Computed properties of SrMgSF2 (P4mm)

The starting structure is a calculated one from the Alexandria database (agm005005086).

Structure relaxed by r2SCAN in the program VASP. Also run on that structure: the hybrid HSE06 (VASP).

Computing times, on virtual CPUs of a shared Intel Xeon server
Method | k-points | One run
r2SCAN (VASP) | 6×6×5 | not given
MS2 (GPAW) | 6×6×5 | 92 s on 2 CPUs
mTASK (VASP) | 6×6×5 | not given
HSE06 (VASP) | 4×4×3 | not given
MN12-SX (VASP) | 4×4×3 | not given
RPA@r2SCAN (VASP) | n/a | not given
HSE06+BSE (VASP) | 10×10×7 | not given
One run is the wall time to compute the 5-atom cell from scratch, at fixed geometry with those k-points, plus any analysis of its bands, orbitals and charges, which differs between methods. The time of a method with +BSE in its name includes its semilocal bands and screening, but not the run whose gap it borrows. The RPA's time for a cell covers about twenty starts of its program, on the primitive cell and several k-meshes, which count as one run.

The formation energy's elemental references include the S8 molecule. For the thermal conductivity, force constants were fitted to randomly displaced supercells, with k-meshes of their own, for the phonons' Boltzmann equation with three-phonon, four-phonon and isotope scattering. The crystal is perfect, ordered and at its 0 K volume, and conduction and scattering by electrons are left out. With r2SCAN or PBEsol, half of about 90 measured crystals came within a fifth and nine in ten within a factor of 2, not counting the softest and most anharmonic, for which no value is given. Where no program gave Born charges under r2SCAN, PBEsol's were used, which in eleven tests changed a value by up to 4%. A random alloy can conduct several times less than an ordered one, and tens of times less if its masses differ widely.

The crystal is tetragonal (P4mm). Its primitive cell in POSCAR format:
SrMgSF2
1.0
3.945 0 0
0 3.945 0
0 0 5.5861
F Mg S Sr
2 1 1 1
Direct
0.5 0 0.3135
0 0.5 0.3135
0.5 0.5 0.4025
0.5 0.5 0.8325
0 0 0.0021

Method | Band gap (eV) | Formation energy (eV/atom) | Volume per atom (Å³) | Mean lattice thermal conductivity at 300 K (W/(m K))
r2SCAN | 3.98 | −3.230 | 17.39 | 7.93
HSE06 | 4.58 | n/a | n/a | n/a

In r2SCAN the gap is direct; the valence edge is mainly S p; the conduction edge is mainly Mg s, S s and F s. mTASK in the program VASP disagrees on the band gap, giving 5.94 eV. Excitons were added by the Bethe-Salpeter equation (HSE06+BSE, in VASP), on PBEsol bands moved rigidly to the gap of HSE06. The equation's k-mesh and limited bands can put its refractive index 5% off, or 10% near the absorption edge. HSE06's gap is often 1 to 3 eV too narrow in a wide-gap crystal, and about 1 eV in a thin film, which puts the excitons too low by as much, and an index up to 15% too high. In HSE06+BSE, the mean refractive index at 589 nm is 1.95.

At 0 K, r2SCAN finds no imaginary vibration at the zone centre, though the machine-learned potential PET-MAD-S 1.6 finds a vibration that is very soft or unstable. The RPA's numerical error is about 5 meV per atom in a crystal with a clear gap and 15 in one without, or at times three times that, so it doesn't resolve smaller differences. In RPA@r2SCAN (VASP), at the r2SCAN geometry, this crystal's formation energy from the elements is −3.231 eV/atom.